Relaxed structures: Zn2SeTe

In Zn2SeTe, a fraction x of the Te atoms was replaced by S. Every composition used one cell of 12 atoms with 3 of these sites, and the atoms and the lattice relaxed.

Zn2SeTe (P2), relaxed in r2SCAN:
{"group": "P2", "cell": {"a": 7.16, "b": 4.138, "c": 9.404, "beta": 90.22}, "sites": [["Se", "1a", 0, 0.5141, 0], ["Se", "2e", 0.2463, 0.2439, 0.6675], ["Te", "1c", 0.5, 0.9895, 0], ["Te", "2e", 0.2453, 0.7567, 0.3346], ["Zn", "1b", 0, 0.4603, 0.5], ["Zn", "1d", 0.5, 0.0383, 0.5], ["Zn", "2e", 0.2382, 0.2614, 0.1563], ["Zn", "2e", 0.2408, 0.7368, 0.8232]]}

Zn6Se3Te2S (P1), relaxed in r2SCAN:
12
Lattice="7.0441 -0.065 -0.0021 -0.0375 4.035 -0.004 -0.0026 -0.0089 9.2224" pbc="T T T"
Se 0.033 2.035 0.05
Te 3.426 3.991 0.055
Zn 5.332 2.926 1.567
Zn 1.684 1.059 1.694
Se 5.31 0.928 3.05
S 1.691 3.034 3.092
Zn 0.071 2.01 4.518
Zn 3.387 3.992 4.5
Se 1.725 0.964 6.071
Te 5.271 2.992 6.106
Zn 1.661 2.955 7.578
Zn 5.353 0.991 7.792

Zn2SeS (P2), relaxed in PBEsol:
{"group": "P2", "cell": {"a": 6.654, "b": 3.841, "c": 8.776, "beta": 90.01}, "sites": [["S", "1c", 0.5, 0.0123, 0], ["S", "2e", 0.2523, 0.7449, 0.3323], ["Se", "1a", 0, 0.4869, 0], ["Se", "2e", 0.2531, 0.2555, 0.6652], ["Zn", "1b", 0, 0.5363, 0.5], ["Zn", "1d", 0.5, 0.9613, 0.5], ["Zn", "2e", 0.2571, 0.7597, 0.8415], ["Zn", "2e", 0.2581, 0.2416, 0.1748]]}

Zn2SeS (P2), relaxed in r2SCAN:
{"group": "P2", "cell": {"a": 6.69, "b": 3.863, "c": 8.888, "beta": 90.03}, "sites": [["S", "1c", 0.5, 0.0106, 0], ["S", "2e", 0.2523, 0.7456, 0.3324], ["Se", "1a", 0, 0.4893, 0], ["Se", "2e", 0.2529, 0.2547, 0.6654], ["Zn", "1b", 0, 0.5337, 0.5], ["Zn", "1d", 0.5, 0.9645, 0.5], ["Zn", "2e", 0.2572, 0.759, 0.8411], ["Zn", "2e", 0.2573, 0.2417, 0.1744]]}
